Relaxed structures: SrCaNi4As4

In SrCaNi4As4, every Ni atom was replaced by Co, Pd or Au. Each began in the structure of SrCaNi4As4, and the atoms and the lattice relaxed within its symmetry.

SrCaPd4As4 (C2/m), held on the lattice of SrCaNi4As4, relaxed in PBEsol (VASP):
{"group": "C2/m", "cell": {"a": 10.76, "b": 4.083, "c": 8.165, "beta": 112.36}, "sites": [["As", "4i", 0.1148, 0.5, 0.8104], ["As", "4i", 0.1196, 0.5, 0.3078], ["Ca", "2a", 0, 0, 0], ["Pd", "4i", 0.2491, 0, 0.8769], ["Pd", "4i", 0.2497, 0.5, 0.6282], ["Sr", "2c", 0, 0, 0.5]]}
